Relaxed structures: OsP2

A uniaxial stress strained OsP2 along [010]. Positive strain is tensile. The atoms and the rest of the lattice relaxed, so that the only stress is the imposed one.

OsP2 (Pnnm), relaxed in PBE (VASP):
{"group": "Pnnm", "cell": {"a": 5.129, "b": 5.937, "c": 2.948}, "sites": [["Os", "2a", 0, 0, 0], ["P", "4g", 0.1624, 0.3722, 0]]}

OsP2 (Pnnm), -0.8% uniaxial strain along [010], relaxed in PBE (VASP):
{"group": "Pnnm", "cell": {"a": 5.142, "b": 5.889, "c": 2.949}, "sites": [["Os", "2a", 0, 0, 0], ["P", "4g", 0.1629, 0.3727, 0]]}

OsP2 (Pnnm), -0.8% uniaxial strain along [010], relaxed in r2SCAN (our DFT code):
{"group": "Pnnm", "cell": {"a": 5.114, "b": 5.862, "c": 2.943}, "sites": [["Os", "2a", 0, 0, 0], ["P", "4g", 0.1637, 0.3733, 0]]}

OsP2 (Pnnm), +0.8% uniaxial strain along [010], relaxed in PBE (VASP):
{"group": "Pnnm", "cell": {"a": 5.117, "b": 5.984, "c": 2.947}, "sites": [["Os", "2a", 0, 0, 0], ["P", "4g", 0.1618, 0.3717, 0]]}

OsP2 (Pnnm), +0.8% uniaxial strain along [010], relaxed in r2SCAN (our DFT code):
{"group": "Pnnm", "cell": {"a": 5.09, "b": 5.957, "c": 2.941}, "sites": [["Os", "2a", 0, 0, 0], ["P", "4g", 0.1628, 0.3725, 0]]}

OsP2 (Pnnm), +1.6% uniaxial strain along [010], relaxed in PBE (VASP):
{"group": "Pnnm", "cell": {"a": 5.105, "b": 6.032, "c": 2.947}, "sites": [["Os", "2a", 0, 0, 0], ["P", "4g", 0.1614, 0.3713, 0]]}

OsP2 (Pnnm), +1.6% uniaxial strain along [010], relaxed in PBEsol (our DFT code):
{"group": "Pnnm", "cell": {"a": 5.069, "b": 5.983, "c": 2.91}, "sites": [["Os", "2a", 0, 0, 0], ["P", "4g", 0.1615, 0.3706, 0]]}

OsP2 (Pnnm), +1.6% uniaxial strain along [010], relaxed in r2SCAN (our DFT code):
{"group": "Pnnm", "cell": {"a": 5.079, "b": 6.004, "c": 2.941}, "sites": [["Os", "2a", 0, 0, 0], ["P", "4g", 0.1624, 0.3721, 0]]}

OsP2 (Pnnm), +1.6% uniaxial strain along [010], other dimensions held, relaxed in PBE (VASP):
{"group": "Pnnm", "cell": {"a": 5.129, "b": 6.032, "c": 2.948}, "sites": [["Os", "2a", 0, 0, 0], ["P", "4g", 0.1618, 0.3715, 0]]}

OsP2 (Pnnm), +1.6% uniaxial strain along [010], other dimensions held, relaxed in r2SCAN (our DFT code):
{"group": "Pnnm", "cell": {"a": 5.101, "b": 6.004, "c": 2.943}, "sites": [["Os", "2a", 0, 0, 0], ["P", "4g", 0.1628, 0.3723, 0]]}
